Relaxed structures: ZrInSeS

In ZrInSeS, one Zr atom in 7 was replaced by Nb, Hf or W. All runs used one cell of 28 atoms, in which the atoms and the lattice relaxed.

ZrInSeS (R3m), relaxed in HSE06:
{"group": "R3m", "cell": {"a": 3.637, "c": 25.78}, "sites": [["In", "3a", 0, 0, 0.9999], ["S", "3a", 0, 0, 0.2326], ["Se", "3a", 0, 0, 0.4432], ["Zr", "3a", 0, 0, 0.8414]]}

ZrInSeS (R3m), relaxed in HSE12:
{"group": "R3m", "cell": {"a": 3.634, "c": 25.946}, "sites": [["In", "3a", 0, 0, 0], ["S", "3a", 0, 0, 0.232], ["Se", "3a", 0, 0, 0.4437], ["Zr", "3a", 0, 0, 0.8414]]}

Nb substituting for Zr in ZrInSeS (R3m), 1 in 7, relaxed in PBEsol:
{"group": "R3", "cell": {"a": 9.423, "c": 24.348}, "sites": [["In", "3a", 0, 0, 0.2843], ["In", "9b", 0.0338, 0.7934, 0.9533], ["In", "9b", 0.1408, 0.4326, 0.2848], ["Nb", "3a", 0, 0, 0.1275], ["S", "3a", 0, 0, 0.5223], ["S", "9b", 0.0461, 0.8156, 0.191], ["S", "9b", 0.1446, 0.4297, 0.5227], ["Se", "3a", 0, 0, 0.7251], ["Se", "9b", 0.048, 0.8108, 0.3908], ["Se", "9b", 0.148, 0.4361, 0.7233], ["Zr", "9b", 0.0533, 0.8065, 0.7934], ["Zr", "9b", 0.1398, 0.4198, 0.1275]]}

Hf substituting for Zr in ZrInSeS (R3m), 1 in 7, relaxed in PBEsol:
{"group": "R3", "cell": {"a": 9.505, "c": 24.578}, "sites": [["Hf", "3a", 0, 0, 0.0165], ["In", "3a", 0, 0, 0.8563], ["In", "9b", 0.004, 0.7982, 0.1895], ["In", "9b", 0.0733, 0.2437, 0.5245], ["S", "3a", 0, 0, 0.6185], ["S", "9b", 0.0466, 0.2379, 0.2876], ["S", "9b", 0.1448, 0.7122, 0.6216], ["Se", "3a", 0, 0, 0.4195], ["Se", "9b", 0.0455, 0.2368, 0.0838], ["Se", "9b", 0.1441, 0.7143, 0.4183], ["Zr", "9b", 0.0469, 0.2355, 0.6819], ["Zr", "9b", 0.1428, 0.7125, 0.0161]]}

Hf substituting for Zr in ZrInSeS (R3m), 1 in 7, relaxed in HSE06 (doubtful: the cells may differ in a second way, such as a distortion that only some of them made, so their differences needn't come from the stated change):
{"group": "R3", "cell": {"a": 9.678, "c": 25.972}, "sites": [["Hf", "3a", 0, 0, 0.0151], ["In", "3a", 0, 0, 0.8524], ["In", "9b", 0.0629, 0.845, 0.189], ["In", "9b", 0.0919, 0.5283, 0.1918], ["S", "3a", 0, 0, 0.6238], ["S", "9b", 0.0466, 0.2373, 0.293], ["S", "9b", 0.1436, 0.7132, 0.6262], ["Se", "3a", 0, 0, 0.4144], ["Se", "9b", 0.0461, 0.2357, 0.0787], ["Se", "9b", 0.1447, 0.7148, 0.414], ["Zr", "9b", 0.0461, 0.2347, 0.6824], ["Zr", "9b", 0.1416, 0.7123, 0.0165]]}

W substituting for Zr in ZrInSeS (R3m), 1 in 7, relaxed in PBEsol:
{"group": "R3", "cell": {"a": 9.376, "c": 24.636}, "sites": [["In", "3a", 0, 0, 0.4287], ["In", "9b", 0.0693, 0.2419, 0.0961], ["In", "9b", 0.1268, 0.6692, 0.4285], ["S", "3a", 0, 0, 0.1924], ["S", "9b", 0.0484, 0.2371, 0.8596], ["S", "9b", 0.1536, 0.7101, 0.1905], ["Se", "3a", 0, 0, 0.9882], ["Se", "9b", 0.0433, 0.2267, 0.6569], ["Se", "9b", 0.1452, 0.7148, 0.9889], ["W", "3a", 0, 0, 0.5871], ["Zr", "9b", 0.0568, 0.251, 0.253], ["Zr", "9b", 0.1387, 0.7236, 0.5877]]}

W substituting for Zr in ZrInSeS (R3m), 1 in 7, relaxed in HSE06 (doubtful: the cells may differ in a second way, such as a distortion that only some of them made, so their differences needn't come from the stated change):
{"group": "R3", "cell": {"a": 9.566, "c": 26.164}, "sites": [["In", "3a", 0, 0, 0.7327], ["In", "9b", 0.0761, 0.8568, 0.0473], ["In", "9b", 0.0935, 0.5406, 0.0408], ["S", "3a", 0, 0, 0.4848], ["S", "9b", 0.0497, 0.2377, 0.1523], ["S", "9b", 0.1501, 0.7111, 0.4803], ["Se", "3a", 0, 0, 0.2684], ["Se", "9b", 0.042, 0.2256, 0.938], ["Se", "9b", 0.1444, 0.7148, 0.2691], ["W", "3a", 0, 0, 0.8723], ["Zr", "9b", 0.0613, 0.2541, 0.5389], ["Zr", "9b", 0.1386, 0.7303, 0.8741]]}
